Relaxed structures: Mg2Hg2S3Te

In Mg2Hg2S3Te, every Hg atom was replaced by Be or Zn. Each began in the structure of Mg2Hg2S3Te, and the atoms and the lattice relaxed within its symmetry.

Mg2Hg2S3Te (Pmmm), unstable to distortion according to a learned potential, relaxed in rev-vdW-DF2 (VASP):
{"group": "Pmmm", "cell": {"a": 3.888, "b": 5.727, "c": 7.841}, "sites": [["Hg", "2q", 0, 0, 0.2701], ["Mg", "1f", 0.5, 0.5, 0], ["Mg", "1h", 0.5, 0.5, 0.5], ["S", "1d", 0.5, 0, 0.5], ["S", "2r", 0, 0.5, 0.2575], ["Te", "1b", 0.5, 0, 0]]}

Mg2Hg2S3Te (Pmmm), unstable to distortion according to a learned potential, relaxed in TM (VASP):
{"group": "Pmmm", "cell": {"a": 3.857, "b": 5.711, "c": 7.757}, "sites": [["Hg", "2q", 0, 0, 0.2696], ["Mg", "1f", 0.5, 0.5, 0], ["Mg", "1h", 0.5, 0.5, 0.5], ["S", "1d", 0.5, 0, 0.5], ["S", "2r", 0, 0.5, 0.2573], ["Te", "1b", 0.5, 0, 0]]}

Mg2Be2S3Te (Pmmm), unstable to distortion according to a learned potential, relaxed in PBEsol (GPAW):
{"group": "Pmmm", "cell": {"a": 3.505, "b": 5.383, "c": 7.149}, "sites": [["Be", "2q", 0, 0, 0.2853], ["Mg", "1f", 0.5, 0.5, 0], ["Mg", "1h", 0.5, 0.5, 0.5], ["S", "1d", 0.5, 0, 0.5], ["S", "2r", 0, 0.5, 0.2563], ["Te", "1b", 0.5, 0, 0]]}

Mg2Be2S3Te (Pmmm), unstable to distortion according to a learned potential, relaxed in TM (VASP):
{"group": "Pmmm", "cell": {"a": 3.501, "b": 5.385, "c": 7.135}, "sites": [["Be", "2q", 0, 0, 0.2849], ["Mg", "1f", 0.5, 0.5, 0], ["Mg", "1h", 0.5, 0.5, 0.5], ["S", "1d", 0.5, 0, 0.5], ["S", "2r", 0, 0.5, 0.2563], ["Te", "1b", 0.5, 0, 0]]}

Mg2Zn2S3Te (Pmmm), unstable to distortion according to a learned potential, relaxed in PBEsol (GPAW):
{"group": "Pmmm", "cell": {"a": 3.647, "b": 5.469, "c": 7.437}, "sites": [["Mg", "1f", 0.5, 0.5, 0], ["Mg", "1h", 0.5, 0.5, 0.5], ["S", "1d", 0.5, 0, 0.5], ["S", "2r", 0, 0.5, 0.2565], ["Te", "1b", 0.5, 0, 0], ["Zn", "2q", 0, 0, 0.2784]]}

Mg2Zn2S3Te (Pmmm), unstable to distortion according to a learned potential, relaxed in rev-vdW-DF2 (VASP):
{"group": "Pmmm", "cell": {"a": 3.68, "b": 5.52, "c": 7.502}, "sites": [["Mg", "1f", 0.5, 0.5, 0], ["Mg", "1h", 0.5, 0.5, 0.5], ["S", "1d", 0.5, 0, 0.5], ["S", "2r", 0, 0.5, 0.2569], ["Te", "1b", 0.5, 0, 0], ["Zn", "2q", 0, 0, 0.2783]]}

Mg2Zn2S3Te (Pmmm), unstable to distortion according to a learned potential, relaxed in TM (VASP):
{"group": "Pmmm", "cell": {"a": 3.657, "b": 5.459, "c": 7.428}, "sites": [["Mg", "1f", 0.5, 0.5, 0], ["Mg", "1h", 0.5, 0.5, 0.5], ["S", "1d", 0.5, 0, 0.5], ["S", "2r", 0, 0.5, 0.2565], ["Te", "1b", 0.5, 0, 0], ["Zn", "2q", 0, 0, 0.2753]]}
